Computed properties of Ir4AgCu (Amm2)

This crystal was built from Co4AgCu (Amm2; itself made from Co by substitution) by replacing Co by Ir.

Method
r2SCAN: meta-GGA DFT, gave the structure
HSE06: hybrid DFT, relaxed for itself
PBEsol: plane-wave DFT, relaxed for itself
PET-OMat-S: machine-learned potential, relaxed for itself

Computing times, on virtual CPUs of a shared AMD EPYC server
Method | k-points | One run
r2SCAN | 9×10×10 | 3.1 min on 1 CPU
PBEsol | 9×10×10 | 1.9 min on 1 CPU
r2SCAN+rVV10 | 9×10×10 | 3 min on 2 CPUs
HSE06 | 7×8×8 | 1.9 min on 8 CPUs
HISS | 7×8×8 | 87 s on 8 CPUs
PET-OMat-S | n/a | under 1 s on 1 CPU
One run is the wall time to compute the 6-atom cell from scratch, at fixed geometry with those k-points, plus any analysis of its bands, orbitals and charges, which differs between methods.

HSE06 tends to make a metal's bands too wide and its moments too large, so a GGA is often nearer to measurement. The density of states is a broadened average over interpolated bands, and can be 20% or more from the value at the Fermi level itself.

Structure
data_Ir4AgCu
_symmetry_space_group_name_H-M 'Amm2'
_symmetry_Int_Tables_number 38
_cell_length_a 4.492
_cell_length_b 8.038
_cell_length_c 4.751
_cell_angle_alpha 90
_cell_angle_beta 90
_cell_angle_gamma 90
loop_
_atom_site_label
_atom_site_fract_x
_atom_site_fract_y
_atom_site_fract_z
Ir1 0 0.3246 0.0086
Ir2 0.5 0.3367 0.3317
Cu1 0 0 0.9953
Ag1 0.5 0 0.3242

Properties
Property | r2SCAN | HSE06 | PBEsol | PET-OMat-S
Formation energy (eV/atom) | 0.344 | 0.392 | 0.344 | 0.317
Volume per atom (Å³) | 14.29 | 14.18 | 14.08 | 14.64
Bulk modulus (GPa) | 257 | n/a | 279 | 234
Density of states at E_F (states/eV per atom) | 1.12 | 0.66 | 1.23 | n/a
Shear modulus (GPa) | 91 | n/a | 96 | 92
Debye temperature from elasticity (K) | 309 | n/a | 316 | 310
Highest phonon at Γ (cm⁻¹) | n/a | n/a | 218 | 211

It has no band gap in r2SCAN, and the states at the Fermi level are mainly Ir d. It has none in HSE06 or HISS either.

Stability
At 0 K, PBEsol finds no imaginary vibration at the zone centre. In r2SCAN it is unstable against its elements.